Computed properties of SnGeCSe (R3m)

This crystal was built from PbGeCO (R3m; itself made from InP by substitution) by replacing Pb by Sn, then replacing O by Se.

The geometry is from PBEsol (VASP, 520 eV cutoff) under symmetry constraints.

Computing times, on virtual CPUs of a shared server
Method | k-points | One run
PBEsol (VASP) | 12×12×12 | 2.6 min on 1 CPU
rSCAN (VASP) | 12×12×12 | 5.9 min on 2 CPUs
One run is the wall time to compute the 4-atom cell from scratch, at fixed geometry with those k-points, plus any analysis of its bands, orbitals and charges, which differs between methods.

A machine-learned potential finds that this structure, once disturbed, distorts and gains at least 218 meV per atom. The density of states is a broadened average over interpolated bands, and can be 20% or more from the value at the Fermi level itself. The formation energy's elemental references include diamond-cubic C. The Fermi velocity is from interpolated bands, which at times puts it 10 to 20% too low.

Formation energy (eV/atom): PBEsol gives 0.710
Volume per atom (Å³): PBEsol gives 21.42
Density of states at E_F (states/eV per atom): PBEsol gives 0.44
Mean Fermi velocity (10⁵ m/s): PBEsol gives 6.7

It has no band gap in PBEsol. The machine-learned potential MACE-MPA-0 has no result, as it relaxes the crystal to another structure.

In PBEsol it is unstable against its elements.

data_SnGeCSe
_symmetry_space_group_name_H-M 'R3m'
_symmetry_Int_Tables_number 160
_cell_length_a 4.08
_cell_length_b 4.08
_cell_length_c 17.835
_cell_angle_alpha 90
_cell_angle_beta 90
_cell_angle_gamma 120
loop_
_atom_site_label
_atom_site_fract_x
_atom_site_fract_y
_atom_site_fract_z
C1 0 0 0.8739
Se1 0 0 0.3645
Ge1 0 0 0.986
Sn1 0 0 0.5256